Relaxed structures: HfPdNi2Ge2

One point defect at a time was put into HfPdNi2Ge2: Ni-on-Ge antisite (next to 4 Hf, 4 Ni and 1 Pd); Ni-on-Hf antisite. The perfect cell has 24 atoms. Its lattice was held, and the atoms relaxed.

A neutral Ni-on-Ge antisite (next to 4 Hf, 4 Ni and 1 Pd) in HfPdNi2Ge2 (P4mm), 24-atom cell, relaxed in PBEsol (GPAW):
{"group": "I4mm", "cell": {"a": 7.461, "c": 12.449}, "sites": [["Ge", "2a", 0, 0, 0.8757], ["Ge", "4b", 0, 0.5, 0.3677], ["Ge", "8c", 0.2454, 0.2454, 0.6331], ["Hf", "8c", 0.2344, 0.2344, 0.4199], ["Ni", "2a", 0, 0, 0.3695], ["Ni", "8d", 0, 0.2456, 0.2471], ["Ni", "8d", 0, 0.2481, 0.7557], ["Pd", "2a", 0, 0, 0.0753], ["Pd", "2a", 0, 0, 0.5749], ["Pd", "4b", 0, 0.5, 0.0731]]}

A neutral Ni-on-Hf antisite in HfPdNi2Ge2 (P4mm), 24-atom cell, relaxed in PBEsol (GPAW):
{"group": "I4mm", "cell": {"a": 7.461, "c": 12.449}, "sites": [["Ge", "2a", 0, 0, 0.367], ["Ge", "2a", 0, 0, 0.8791], ["Ge", "4b", 0, 0.5, 0.3851], ["Ge", "8c", 0.2416, 0.2416, 0.122], ["Hf", "2a", 0, 0, 0.6713], ["Hf", "4b", 0, 0.5, 0.171], ["Ni", "2a", 0, 0, 0.1698], ["Ni", "8d", 0, 0.2442, 0.5016], ["Ni", "8d", 0, 0.2478, 0.0011], ["Pd", "8c", 0.2432, 0.2432, 0.3254]]}
